Relaxed structures: HfZrO4

In HfZrO4, a fraction x of the Zr atoms was replaced by Sn. Every composition used one cell of 12 atoms with 2 of these sites, and the atoms and the lattice relaxed.

HfSnO4 (P21/m), relaxed in PBE (Quantum ESPRESSO):
{"group": "P2_1/m", "cell": {"a": 5.494, "b": 3.49, "c": 7.622, "beta": 102.16}, "sites": [["Hf", "2e", 0.2372, 0.25, 0.4142], ["O", "2e", 0.0652, 0.25, 0.6319], ["O", "2e", 0.0711, 0.25, 0.1341], ["O", "2e", 0.4181, 0.75, 0.3873], ["O", "2e", 0.4187, 0.75, 0.8773], ["Sn", "2e", 0.23, 0.25, 0.9098]]}
